Relaxed structures: Ti5VAu2

In Ti5VAu2, every V atom was replaced by Mo, Ta or W. Each began in the structure of Ti5VAu2, and the atoms and the lattice relaxed within its symmetry.

Ti5VAu2 (P-4m2), relaxed in LDA (VASP):
{"group": "P-4m2", "cell": {"a": 4.957, "c": 4.947}, "sites": [["Au", "2g", 0, 0.5, 0.2486], ["Ti", "1a", 0, 0, 0], ["Ti", "4k", 0.2482, 0.5, 0.7462], ["V", "1d", 0, 0, 0.5]]}

Ti5VAu2 (P-4m2), relaxed in r2SCAN+D3(BJ)-ATM (our DFT code):
{"group": "P-4m2", "cell": {"a": 5.029, "c": 5.011}, "sites": [["Au", "2g", 0, 0.5, 0.2486], ["Ti", "1a", 0, 0, 0], ["Ti", "4k", 0.248, 0.5, 0.7461], ["V", "1d", 0, 0, 0.5]]}

Ti5VAu2 (P-4m2), relaxed in mBEEF (VASP):
{"group": "P-4m2", "cell": {"a": 5.031, "c": 5.007}, "sites": [["Au", "2g", 0, 0.5, 0.2505], ["Ti", "1a", 0, 0, 0], ["Ti", "4k", 0.2488, 0.5, 0.7479], ["V", "1d", 0, 0, 0.5]]}

Ti5VAu2 (P-4m2), relaxed in HSE06 (our DFT code):
{"group": "P-4m2", "cell": {"a": 5.048, "c": 5.004}, "sites": [["Au", "2g", 0, 0.5, 0.2505], ["Ti", "1a", 0, 0, 0], ["Ti", "4k", 0.2491, 0.5, 0.7477], ["V", "1d", 0, 0, 0.5]]}

Ti5MoAu2 (P-4m2), relaxed in PBEsol (our DFT code):
{"group": "P-4m2", "cell": {"a": 5.026, "c": 5.025}, "sites": [["Au", "2g", 0, 0.5, 0.2372], ["Mo", "1d", 0, 0, 0.5], ["Ti", "1a", 0, 0, 0], ["Ti", "4k", 0.2489, 0.5, 0.741]]}

Ti5MoAu2 (P-4m2), relaxed in LDA (VASP):
{"group": "P-4m2", "cell": {"a": 4.981, "c": 4.989}, "sites": [["Au", "2g", 0, 0.5, 0.2369], ["Mo", "1d", 0, 0, 0.5], ["Ti", "1a", 0, 0, 0], ["Ti", "4k", 0.2489, 0.5, 0.741]]}

Ti5MoAu2 (P-4m2), relaxed in r2SCAN+D3(BJ)-ATM (our DFT code):
{"group": "P-4m2", "cell": {"a": 5.055, "c": 5.04}, "sites": [["Au", "2g", 0, 0.5, 0.2351], ["Mo", "1d", 0, 0, 0.5], ["Ti", "1a", 0, 0, 0], ["Ti", "4k", 0.2488, 0.5, 0.7397]]}

Ti5MoAu2 (P-4m2), relaxed in mBEEF (VASP):
{"group": "P-4m2", "cell": {"a": 5.047, "c": 5.03}, "sites": [["Au", "2g", 0, 0.5, 0.2343], ["Mo", "1d", 0, 0, 0.5], ["Ti", "1a", 0, 0, 0], ["Ti", "4k", 0.2489, 0.5, 0.7374]]}

Ti5MoAu2 (P-4m2), relaxed in HSE06 (our DFT code):
{"group": "P-4m2", "cell": {"a": 5.062, "c": 5.035}, "sites": [["Au", "2g", 0, 0.5, 0.2345], ["Mo", "1d", 0, 0, 0.5], ["Ti", "1a", 0, 0, 0], ["Ti", "4k", 0.2489, 0.5, 0.7384]]}

Ti5TaAu2 (P-4m2), relaxed in PBEsol (our DFT code):
{"group": "P-4m2", "cell": {"a": 5.051, "c": 5.085}, "sites": [["Au", "2g", 0, 0.5, 0.2476], ["Ta", "1d", 0, 0, 0.5], ["Ti", "1a", 0, 0, 0], ["Ti", "4k", 0.2489, 0.5, 0.7502]]}

Ti5TaAu2 (P-4m2), relaxed in LDA (VASP):
{"group": "P-4m2", "cell": {"a": 5.007, "c": 5.044}, "sites": [["Au", "2g", 0, 0.5, 0.247], ["Ta", "1d", 0, 0, 0.5], ["Ti", "1a", 0, 0, 0], ["Ti", "4k", 0.249, 0.5, 0.7503]]}

Ti5TaAu2 (P-4m2), relaxed in r2SCAN+D3(BJ)-ATM (our DFT code):
{"group": "P-4m2", "cell": {"a": 5.078, "c": 5.102}, "sites": [["Au", "2g", 0, 0.5, 0.2478], ["Ta", "1d", 0, 0, 0.5], ["Ti", "1a", 0, 0, 0], ["Ti", "4k", 0.2488, 0.5, 0.7503]]}

Ti5TaAu2 (P-4m2), relaxed in mBEEF (VASP):
{"group": "P-4m2", "cell": {"a": 5.072, "c": 5.082}, "sites": [["Au", "2g", 0, 0.5, 0.2488], ["Ta", "1d", 0, 0, 0.5], ["Ti", "1a", 0, 0, 0], ["Ti", "4k", 0.2493, 0.5, 0.7501]]}

Ti5TaAu2 (P-4m2), relaxed in HSE06 (our DFT code):
{"group": "P-4m2", "cell": {"a": 5.093, "c": 5.112}, "sites": [["Au", "2g", 0, 0.5, 0.2504], ["Ta", "1d", 0, 0, 0.5], ["Ti", "1a", 0, 0, 0], ["Ti", "4k", 0.2489, 0.5, 0.7522]]}

Ti5WAu2 (P-4m2), relaxed in PBEsol (our DFT code):
{"group": "P-4m2", "cell": {"a": 5.014, "c": 5.056}, "sites": [["Au", "2g", 0, 0.5, 0.2375], ["Ti", "1a", 0, 0, 0], ["Ti", "4k", 0.2474, 0.5, 0.7403], ["W", "1d", 0, 0, 0.5]]}

Ti5WAu2 (P-4m2), relaxed in LDA (VASP):
{"group": "P-4m2", "cell": {"a": 4.97, "c": 5.016}, "sites": [["Au", "2g", 0, 0.5, 0.2371], ["Ti", "1a", 0, 0, 0], ["Ti", "4k", 0.2475, 0.5, 0.7403], ["W", "1d", 0, 0, 0.5]]}

Ti5WAu2 (P-4m2), relaxed in r2SCAN+D3(BJ)-ATM (our DFT code):
{"group": "P-4m2", "cell": {"a": 5.039, "c": 5.073}, "sites": [["Au", "2g", 0, 0.5, 0.2354], ["Ti", "1a", 0, 0, 0], ["Ti", "4k", 0.2471, 0.5, 0.7387], ["W", "1d", 0, 0, 0.5]]}

Ti5WAu2 (P-4m2), relaxed in mBEEF (VASP):
{"group": "P-4m2", "cell": {"a": 5.03, "c": 5.056}, "sites": [["Au", "2g", 0, 0.5, 0.235], ["Ti", "1a", 0, 0, 0], ["Ti", "4k", 0.2475, 0.5, 0.7359], ["W", "1d", 0, 0, 0.5]]}

Ti5WAu2 (P-4m2), relaxed in HSE06 (our DFT code):
{"group": "P-4m2", "cell": {"a": 5.049, "c": 5.07}, "sites": [["Au", "2g", 0, 0.5, 0.2355], ["Ti", "1a", 0, 0, 0], ["Ti", "4k", 0.2476, 0.5, 0.7382], ["W", "1d", 0, 0, 0.5]]}
